Computed properties of Al3GaSb2As2 (Cmm2)

This crystal was modelled from GaSb (F-43m) by replacing 75% of the Ga by Al in an ordered pattern, then replacing 50% of the Sb by As in an ordered pattern.

The geometry is from PBEsol (VASP, 450 eV cutoff) under symmetry constraints. Single-point runs followed with the hybrid HSE06@PBE (GPAW). Values from the machine-learned potential PET-OMAD-S follow a separate relaxation.

Computing times, on virtual CPUs of a shared server
Method | k-points | One run
PBEsol (VASP) | 4×4×4 | not given
r2SCAN (GPAW) | 4×4×4 | 3.7 min on 4 CPUs
HSE06@PBE (GPAW) | 2×2×2 | 49 s on 2 CPUs
PET-OMAD-S | n/a | under 1 s on 1 CPU
One run is the wall time to compute the 8-atom cell from scratch, at fixed geometry with those k-points, plus any analysis of its bands, orbitals and charges, which differs between methods.

The crystal is orthorhombic (Cmm2). Its primitive cell in extended XYZ format, in Å:
8
Lattice="5.9142 0 0.0007 0 5.9235 0 0.0007 0 5.9142" pbc="T T T"
Al 0 0.138 0
Al 0 2.847 2.957
Al 2.957 2.847 0
Ga 2.957 0.078 2.957
As 1.489 1.482 1.489
As 4.426 1.482 4.426
Sb 1.47 4.447 4.445
Sb 4.445 4.447 1.47

At 0 K, PBEsol finds no imaginary vibration at the zone centre. Its PBEsol energy of mixing from Al3GaSb4 and Al3GaAs4 in the P-43m structure is +33 meV/atom.

Property | Method and value
Band gap (eV) | PBEsol gives 0.39, HSE06@PBE gives 1.08
Formation energy (eV/atom) | PBEsol gives −0.223, PET-OMAD-S gives −0.232
Volume per atom (Å³) | PBEsol gives 25.90, PET-OMAD-S gives 25.83
Bulk modulus (GPa) | PBEsol gives 61, PET-OMAD-S gives 57
Harmonic-mean hole mass (m_e) | PBEsol gives 0.14

In PBEsol the gap is nearly direct in this ordered cell; the valence edge is mainly Sb p and As p; the conduction edge is mainly Ga s and As s. r2SCAN in the program GPAW disagrees on the formation energy, giving −0.392 eV/atom.